Relaxed structures: SiGe

In SiGe, a fraction x of the Si atoms was replaced by Sn. Every composition used one cell of 12 atoms with 6 of these sites, and the atoms and the lattice relaxed.

SiGe (P63mc), relaxed in LDA (VASP):
{"group": "P6_3mc", "cell": {"a": 3.89, "c": 6.43}, "sites": [["Ge", "2b", "1/3", "2/3", 0.4995], ["Si", "2b", "1/3", "2/3", 0.1255]]}

SnSi2Ge3 (Cmc21), relaxed in PBEsol (our DFT code):
{"group": "Cmc2_1", "cell": {"a": 12.073, "b": 6.976, "c": 6.642}, "sites": [["Ge", "4a", 0, 0.1929, 0.9779], ["Ge", "8b", 0.1792, 0.3437, 0.5114], ["Si", "8b", 0.17, 0.3383, 0.8753], ["Sn", "4a", 0, 0.1712, 0.3737]]}

SnSi2Ge3 (Cmc21), relaxed in LDA (VASP):
{"group": "Cmc2_1", "cell": {"a": 12.036, "b": 6.955, "c": 6.619}, "sites": [["Ge", "4a", 0, 0.1924, 0.5217], ["Ge", "8b", 0.1789, 0.3435, 0.9889], ["Si", "8b", 0.1699, 0.3382, 0.6246], ["Sn", "4a", 0, 0.1711, 0.1263]]}

SnSi2Ge3 (Cmc21), relaxed in r2SCAN (our DFT code):
{"group": "Cmc2_1", "cell": {"a": 12.091, "b": 6.986, "c": 6.657}, "sites": [["Ge", "4a", 0, 0.1928, 0.9783], ["Ge", "8b", 0.1791, 0.3438, 0.5113], ["Si", "8b", 0.17, 0.3382, 0.8753], ["Sn", "4a", 0, 0.1713, 0.3734]]}

SnSiGe2 (Cm), relaxed in PBEsol (our DFT code):
{"group": "Cm", "cell": {"a": 7.09, "b": 12.29, "c": 6.752, "beta": 90.01}, "sites": [["Ge", "2a", 0.1418, 0.5, 0.9836], ["Ge", "2a", 0.3102, 0, 0.5159], ["Ge", "4b", 0.1763, 0.1549, 0.0182], ["Ge", "4b", 0.3478, 0.3211, 0.4829], ["Si", "2a", 0.3241, 0, 0.876], ["Si", "4b", 0.1719, 0.1632, 0.3757], ["Sn", "2a", 0.1619, 0.5, 0.3738], ["Sn", "4b", 0.3351, 0.3298, 0.8736]]}

SnSiGe2 (Cm), relaxed in LDA (VASP):
{"group": "Cm", "cell": {"a": 7.063, "b": 12.243, "c": 6.727, "beta": 90.01}, "sites": [["Ge", "2a", 0.1422, 0.5, 0.9839], ["Ge", "2a", 0.3107, 0, 0.5157], ["Ge", "4b", 0.1761, 0.155, 0.0178], ["Ge", "4b", 0.3475, 0.3214, 0.4833], ["Si", "2a", 0.3243, 0, 0.8759], ["Si", "4b", 0.1718, 0.1633, 0.3756], ["Sn", "2a", 0.1621, 0.5, 0.3738], ["Sn", "4b", 0.335, 0.3298, 0.8736]]}

SnSiGe2 (Cm), relaxed in r2SCAN (our DFT code):
{"group": "Cm", "cell": {"a": 7.101, "b": 12.306, "c": 6.771, "beta": 90.01}, "sites": [["Ge", "2a", 0.1898, 0.5, 0.4841], ["Ge", "2a", 0.3581, 0, 0.0162], ["Ge", "4b", 0.1523, 0.1789, 0.5166], ["Ge", "4b", 0.3237, 0.3451, 0.982], ["Si", "2a", 0.1756, 0.5, 0.1235], ["Si", "4b", 0.3283, 0.3367, 0.6247], ["Sn", "2a", 0.3381, 0, 0.6267], ["Sn", "4b", 0.1649, 0.1702, 0.1264]]}

Sn5SiGe6 (P31m), relaxed in PBEsol (our DFT code):
{"group": "P31m", "cell": {"a": 7.341, "c": 6.978}, "sites": [["Ge", "1a", 0, 0, 0.0299], ["Ge", "2b", "1/3", "2/3", 0.995], ["Ge", "3c", 0, 0.3099, 0.4939], ["Si", "1a", 0, 0, 0.3768], ["Sn", "2b", "1/3", "2/3", 0.3744], ["Sn", "3c", 0, 0.3253, 0.8743]]}

Sn5SiGe6 (P31m), relaxed in LDA (VASP):
{"group": "P31m", "cell": {"a": 7.305, "c": 6.947}, "sites": [["Ge", "1a", 0, 0, 0.9707], ["Ge", "2b", "1/3", "2/3", 0.0048], ["Ge", "3c", 0, 0.6896, 0.506], ["Si", "1a", 0, 0, 0.6233], ["Sn", "2b", "1/3", "2/3", 0.6256], ["Sn", "3c", 0, 0.6745, 0.1258]]}

SnGe (P63mc), relaxed in LDA (VASP):
{"group": "P6_3mc", "cell": {"a": 4.289, "c": 7.055}, "sites": [["Ge", "2b", "1/3", "2/3", 0.0002], ["Sn", "2b", "1/3", "2/3", 0.3748]]}
